Relaxed structures: HfTi2N3

Biaxial strain was applied to HfTi2N3 in the (100) plane. Positive strain is tensile. Indices refer to the conventional cell of the ordered crystal (I4/mmm). On the cubic axes of the simpler crystal in which Ti and Hf aren't told apart, (100) is of the type {110}. The atoms and the rest of the lattice relaxed, so that the only stress is the imposed one.

HfTi2N3 (I4/mmm), -1.2% biaxial strain in the (100) plane, relaxed in PBEsol (VASP):
{"group": "Immm", "cell": {"a": 3.022, "b": 3.083, "c": 12.828}, "sites": [["Hf", "2a", 0, 0, 0], ["N", "2c", 0, 0, 0.5], ["N", "4i", 0, 0, 0.1684], ["Ti", "4i", 0, 0, 0.3268]]}

HfTi2N3 (I4/mmm), -1.2% biaxial strain in the (100) plane, relaxed in PBE (CP2K):
{"group": "Immm", "cell": {"a": 3.047, "b": 3.108, "c": 12.968}, "sites": [["Hf", "2a", 0, 0, 0], ["N", "2c", 0, 0, 0.5], ["N", "4i", 0, 0, 0.1673], ["Ti", "4i", 0, 0, 0.326]]}

HfTi2N3 (I4/mmm), +1.2% biaxial strain in the (100) plane, relaxed in PBEsol (VASP):
{"group": "Immm", "cell": {"a": 3.035, "b": 3.095, "c": 13.139}, "sites": [["Hf", "2a", 0, 0, 0], ["N", "2c", 0, 0, 0.5], ["N", "4i", 0, 0, 0.1675], ["Ti", "4i", 0, 0, 0.3252]]}

HfTi2N3 (I4/mmm), +1.2% biaxial strain in the (100) plane, relaxed in PBE (CP2K):
{"group": "Immm", "cell": {"a": 3.062, "b": 3.121, "c": 13.283}, "sites": [["Hf", "2a", 0, 0, 0], ["N", "2c", 0, 0, 0.5], ["N", "4i", 0, 0, 0.1666], ["Ti", "4i", 0, 0, 0.3244]]}

HfTi2N3 (I4/mmm), +2.4% biaxial strain in the (100) plane, relaxed in PBEsol (VASP):
{"group": "Immm", "cell": {"a": 3.014, "b": 3.132, "c": 13.295}, "sites": [["Hf", "2a", 0, 0, 0], ["N", "2c", 0, 0, 0.5], ["N", "4i", 0, 0, 0.1672], ["Ti", "4i", 0, 0, 0.3244]]}

HfTi2N3 (I4/mmm), +2.4% biaxial strain in the (100) plane, relaxed in PBE (CP2K):
{"group": "Immm", "cell": {"a": 3.042, "b": 3.158, "c": 13.44}, "sites": [["Hf", "2a", 0, 0, 0], ["N", "2c", 0, 0, 0.5], ["N", "4i", 0, 0, 0.1663], ["Ti", "4i", 0, 0, 0.3236]]}

HfTi2N3 (I4/mmm), +2.4% biaxial strain in the (100) plane, other dimensions held, relaxed in PBEsol (VASP):
{"group": "Immm", "cell": {"a": 3.058, "b": 3.132, "c": 13.295}, "sites": [["Hf", "2a", 0, 0, 0], ["N", "2c", 0, 0, 0.5], ["N", "4i", 0, 0, 0.1673], ["Ti", "4i", 0, 0, 0.3245]]}

HfTi2N3 (I4/mmm), +2.4% biaxial strain in the (100) plane, other dimensions held, relaxed in PBE (CP2K):
{"group": "Immm", "cell": {"a": 3.084, "b": 3.158, "c": 13.44}, "sites": [["Hf", "2a", 0, 0, 0], ["N", "2c", 0, 0, 0.5], ["N", "4i", 0, 0, 0.1664], ["Ti", "4i", 0, 0, 0.3237]]}
